Trigonal Y4CuZnGa2 from first principles

This crystal was built from Sc4CuZnGa2 (R-3m) by replacing Sc by Y.

VASP relaxed the cell in r2SCAN, with PBE PAW potentials (Cu, Zn, Ga_d, Y_sv), a 500 eV cutoff, Gaussian smearing of 0.1 eV. A copy was also relaxed with PBEsol (VASP) and the machine-learned potential PET-OMat-S.

Computing times, on virtual CPUs of a shared Intel Xeon server
Method | k-points | One run
r2SCAN (VASP) | 9×9×9 | not given
r2SCAN (GPAW) | 9×9×9 | 14 min on 8 CPUs
PBEsol (VASP) | 9×9×9 | not given
PET-OMat-S | n/a | under 1 s on 1 CPU
One run is the wall time to compute the 8-atom cell from scratch, at fixed geometry with those k-points, plus any analysis of its bands, orbitals and charges, which differs between methods.

The density of states is a broadened average over interpolated bands, and can be 20% or more from the value at the Fermi level itself.

data_Y4CuZnGa2
_symmetry_space_group_name_H-M 'R-3m'
_symmetry_Int_Tables_number 166
_cell_length_a 5.015
_cell_length_b 5.015
_cell_length_c 24.59
_cell_angle_alpha 90
_cell_angle_beta 90
_cell_angle_gamma 120
loop_
_atom_site_label
_atom_site_fract_x
_atom_site_fract_y
_atom_site_fract_z
Y1 0 0 0.123
Y2 0 0 0.3731
Cu1 0 0 0
Zn1 0 0 0.5
Ga1 0 0 0.249

Property | r2SCAN | PBEsol | PET-OMat-S
Formation energy (eV/atom) | −0.523 | −0.478 | −0.475
Volume per atom (Å³) | 22.31 | 21.57 | 22.46
Bulk modulus (GPa) | n/a | n/a | 64
Density of states at E_F (states/eV per atom) | 0.68 | 0.81 | n/a

It has no band gap in r2SCAN, and the states at the Fermi level are mainly Y d.

At 0 K, PET-OMat-S finds no imaginary vibration in a supercell of 64 atoms.